Relaxed structures: Ga6N5P

In Ga6N5P, one N atom in 10 (site 3 of 5) was replaced by C, O or Se. All runs used one cell of 24 atoms, in which the atoms and the lattice relaxed.

Ga6N5P (Cm), relaxed in r2SCAN+D3(BJ):
{"group": "Cm", "cell": {"a": 17.119, "b": 3.275, "c": 5.356, "beta": 90.3}, "sites": [["Ga", "2a", 0.0538, 0.5, 0.0091], ["Ga", "2a", 0.0964, 0, 0.5136], ["Ga", "2a", 0.2224, 0, 0.9462], ["Ga", "2a", 0.2932, 0.5, 0.5129], ["Ga", "2a", 0.3909, 0.5, 0.0072], ["Ga", "2a", 0.4445, 0, 0.508], ["N", "2a", 0.0491, 0.5, 0.3794], ["N", "2a", 0.1059, 0, 0.8781], ["N", "2a", 0.2834, 0.5, 0.8705], ["N", "2a", 0.3966, 0.5, 0.3775], ["N", "2a", 0.4441, 0, 0.8808], ["P", "2a", 0.2195, 0, 0.3666]]}

C substituting for N (site 3 of 5) in Ga6N5P (Cm), 1 in 10, relaxed in r2SCAN:
24
Lattice="0.0104 3.218 5.4215 -0.0108 3.2182 -5.4216 -8.7115 -1.6085 -0.0169" pbc="T T T"
N -6.888 1.599 -4.773
Ga -7.054 1.61 -2.824
Ga -0.951 1.613 -2.77
Ga -3.51 3.218 -2.848
N -7.864 0 -2.069
N -7.872 3.219 -2.074
P -4.934 1.644 -1.964
N -1.799 3.217 -2.008
Ga -7.783 0.003 -0.064
Ga -1.919 0 -0.056
Ga -7.795 3.217 -0.068
Ga -1.898 3.218 -0.018
Ga -4.86 1.595 0.311
Ga -4.861 4.843 0.311
N -6.871 1.62 0.649
N -0.937 1.609 0.645
N -0.944 4.827 0.647
C -3.757 0.001 0.681
N -3.775 3.218 0.717
Ga -7.043 1.609 2.597
Ga -0.944 1.605 2.649
Ga -3.564 3.218 2.616
N -1.801 3.218 3.342
P -4.923 1.574 3.458

C substituting for N (site 3 of 5) in Ga6N5P (Cm), 1 in 10, relaxed in PBEsol:
24
Lattice="0.0123 3.2119 5.4177 -0.0127 3.2119 -5.4177 -8.7092 -1.6054 -0.0199" pbc="T T T"
N -6.886 1.596 -4.775
Ga -3.503 3.211 -2.851
Ga -7.054 1.608 -2.828
Ga -0.951 1.61 -2.772
N -7.862 0 -2.07
N -7.871 3.213 -2.075
P -4.939 1.648 -1.96
N -1.796 3.211 -2.004
Ga -7.779 0.003 -0.07
Ga -1.919 0 -0.059
Ga -7.792 3.21 -0.075
Ga -1.9 3.212 -0.018
Ga -4.86 1.592 0.319
Ga -4.862 4.833 0.319
N -6.867 1.617 0.643
N -0.935 1.605 0.643
N -0.943 4.819 0.645
C -3.756 0.001 0.674
N -3.774 3.212 0.715
Ga -7.041 1.606 2.589
Ga -0.943 1.602 2.643
Ga -3.563 3.213 2.617
N -1.798 3.212 3.342
P -4.925 1.564 3.459

C substituting for N (site 3 of 5) in Ga6N5P (Cm), 1 in 10, relaxed in r2SCAN+D3(BJ):
24
Lattice="0.0109 3.2059 5.4042 -0.0113 3.206 -5.4042 -8.6846 -1.6025 -0.0177" pbc="T T T"
N -6.867 1.593 -4.759
Ga -7.032 1.604 -2.817
Ga -0.948 1.607 -2.763
Ga -3.498 3.206 -2.84
N -7.839 0 -2.063
N -7.848 3.207 -2.067
P -4.921 1.64 -1.957
N -1.792 3.205 -2
Ga -7.758 0.003 -0.066
Ga -1.913 0 -0.057
Ga -7.771 3.205 -0.071
Ga -1.894 3.206 -0.018
Ga -4.847 1.589 0.312
Ga -4.848 4.824 0.312
N -6.849 1.614 0.646
N -0.933 1.603 0.643
N -0.94 4.809 0.645
C -3.745 0.001 0.676
N -3.763 3.206 0.714
Ga -7.021 1.603 2.587
Ga -0.941 1.598 2.639
Ga -3.553 3.207 2.609
N -1.794 3.206 3.332
P -4.909 1.566 3.448

O substituting for N (site 3 of 5) in Ga6N5P (Cm), 1 in 10, relaxed in r2SCAN:
24
Lattice="0.0117 3.3114 5.3313 -0.0007 3.3139 -5.3329 -8.7033 -1.6708 -0.0093" pbc="T T T"
N -6.938 1.616 -4.697
Ga -7.043 1.635 -2.744
Ga -0.962 1.656 -2.712
Ga -3.595 3.321 -2.717
N -7.855 -0.016 -2.034
P -4.877 1.655 -1.998
N -7.85 3.295 -2.045
N -1.804 3.313 -2.034
Ga -1.781 0.007 -0.053
Ga -7.797 3.28 -0.057
Ga -7.765 -0.009 -0.049
Ga -1.908 3.308 -0.04
Ga -4.868 1.683 0.296
Ga -4.889 4.909 0.33
N -6.893 1.652 0.639
N -0.953 1.672 0.624
N -0.98 4.952 0.626
O -3.587 0.04 0.68
N -3.763 3.293 0.689
Ga -7.025 1.64 2.595
Ga -0.954 1.653 2.615
Ga -3.579 3.303 2.612
N -1.782 3.311 3.306
P -4.872 1.66 3.373

O substituting for N (site 3 of 5) in Ga6N5P (Cm), 1 in 10, relaxed in PBEsol:
24
Lattice="0.0109 3.3087 5.3403 -0.0061 3.31 -5.3411 -8.6795 -1.6609 -0.0133" pbc="T T T"
N -6.901 1.63 -4.709
Ga -7.026 1.644 -2.755
Ga -0.963 1.656 -2.719
Ga -3.593 3.314 -2.714
N -7.83 3.3 -2.051
N -7.833 -0.006 -2.04
P -4.871 1.647 -1.986
N -1.8 3.309 -2.035
Ga -7.742 0.001 -0.056
Ga -1.785 0.005 -0.053
Ga -7.77 3.291 -0.065
Ga -1.902 3.306 -0.043
Ga -4.862 1.693 0.304
Ga -4.872 4.912 0.32
N -6.87 1.661 0.636
N -0.955 1.669 0.626
N -0.977 4.949 0.628
O -3.625 0.016 0.674
N -3.758 3.301 0.687
Ga -7.013 1.649 2.592
Ga -0.953 1.652 2.618
Ga -3.565 3.304 2.613
N -1.774 3.308 3.316
P -4.864 1.663 3.373

O substituting for N (site 3 of 5) in Ga6N5P (Cm), 1 in 10, relaxed in r2SCAN+D3(BJ):
24
Lattice="0.0131 3.2987 5.3111 0.0002 3.3022 -5.3133 -8.6771 -1.6677 -0.0095" pbc="T T T"
N -6.921 1.605 -4.681
Ga -7.023 1.624 -2.734
Ga -0.96 1.65 -2.704
Ga -3.584 3.311 -2.706
N -7.832 -0.02 -2.027
P -4.864 1.648 -1.992
N -7.824 3.279 -2.038
N -1.797 3.301 -2.028
Ga -1.773 0.008 -0.053
Ga -7.772 3.263 -0.059
Ga -7.739 -0.013 -0.049
Ga -1.902 3.295 -0.042
Ga -4.852 1.671 0.296
Ga -4.875 4.893 0.339
N -6.869 1.641 0.635
N -0.948 1.668 0.62
N -0.976 4.932 0.622
O -3.571 0.048 0.673
N -3.751 3.277 0.683
Ga -7.002 1.63 2.585
Ga -0.951 1.646 2.603
Ga -3.565 3.288 2.602
N -1.773 3.298 3.294
P -4.859 1.654 3.367

Se substituting for N (site 3 of 5) in Ga6N5P (Cm), 1 in 10, relaxed in r2SCAN:
24
Lattice="0.0027 3.3475 5.4441 -0.0033 3.3477 -5.4442 -8.8833 -1.6729 -0.0045" pbc="T T T"
N -7.132 1.669 -4.781
Ga -7.189 1.685 -2.81
Ga -0.945 1.7 -2.783
Ga -3.653 3.349 -2.43
N -8.006 0.006 -2.08
N -8.017 3.344 -2.075
P -5.014 1.63 -2.017
N -1.783 3.349 -2.001
Ga -1.615 0.003 -0.159
Ga -7.924 0.015 -0.062
Ga -7.958 3.332 -0.057
Ga -1.865 3.346 0.013
Ga -5.18 1.996 0.226
Ga -5.19 4.696 0.221
N -0.924 1.671 0.636
N -0.934 5.027 0.643
Se -3.877 -0.004 0.671
N -7.117 1.678 0.673
N -3.735 3.348 0.712
Ga -7.194 1.665 2.645
Ga -3.623 3.349 2.648
Ga -0.947 1.65 2.652
N -1.772 3.348 3.314
P -5.013 1.72 3.424

Se substituting for N (site 3 of 5) in Ga6N5P (Cm), 1 in 10, relaxed in PBEsol:
24
Lattice="0.0037 3.3473 5.4399 -0.0051 3.3473 -5.4398 -8.8735 -1.6718 -0.0069" pbc="T T T"
N -7.12 1.664 -4.784
Ga -7.186 1.684 -2.813
Ga -0.948 1.702 -2.783
Ga -3.65 3.349 -2.415
N -7.996 0.007 -2.081
N -8.007 3.344 -2.078
P -5.014 1.624 -2.014
N -1.778 3.349 -1.996
Ga -1.601 0.004 -0.166
Ga -7.912 0.016 -0.069
Ga -7.953 3.332 -0.065
Ga -1.869 3.345 0.012
Ga -5.169 1.975 0.235
Ga -5.181 4.717 0.23
N -0.921 1.674 0.634
N -0.938 5.023 0.642
Se -3.861 -0.004 0.674
N -7.102 1.685 0.668
N -3.762 3.348 0.706
Ga -0.947 1.648 2.646
Ga -7.191 1.667 2.639
Ga -3.615 3.35 2.647
N -1.766 3.348 3.306
P -5.011 1.727 3.422

Se substituting for N (site 3 of 5) in Ga6N5P (Cm), 1 in 10, relaxed in r2SCAN+D3(BJ):
24
Lattice="0.0027 3.3339 5.4216 -0.004 3.3341 -5.4216 -8.8572 -1.6653 -0.0051" pbc="T T T"
N -7.116 1.666 -4.762
Ga -7.168 1.68 -2.798
Ga -0.943 1.693 -2.773
Ga -3.642 3.335 -2.418
N -7.983 0.007 -2.072
N -7.994 3.331 -2.065
P -5.002 1.621 -2.008
N -1.776 3.336 -1.993
Ga -1.613 0.003 -0.158
Ga -7.901 0.016 -0.064
Ga -7.934 3.32 -0.057
Ga -1.856 3.333 0.012
Ga -5.167 1.994 0.228
Ga -5.178 4.673 0.222
N -0.921 1.664 0.633
N -0.932 5.006 0.64
Se -3.868 -0.004 0.667
N -7.1 1.671 0.67
N -3.714 3.334 0.707
Ga -0.944 1.643 2.639
Ga -7.174 1.659 2.634
Ga -3.61 3.336 2.636
N -1.766 3.335 3.3
P -5.001 1.715 3.409
